Relaxed structures: Sr3ZrSn2O9

In Sr3ZrSn2O9, every Sr atom was replaced by Mg, Ge or Ba. Each began in the structure of Sr3ZrSn2O9, and the atoms and the lattice relaxed within its symmetry.

Ba3ZrSn2O9 (P-3m1), held on the lattice of Sr3ZrSn2O9, relaxed in PBE:
{"group": "P-3m1", "cell": {"a": 5.836, "c": 7.152}, "sites": [["Ba", "1a", 0, 0, 0], ["Ba", "2d", "1/3", "2/3", 0.6696], ["O", "3e", 0, 0.5, 0], ["O", "6i", 0.1673, 0.3346, 0.3323], ["Sn", "2d", "1/3", "2/3", 0.1666], ["Zr", "1b", 0, 0, 0.5]]}
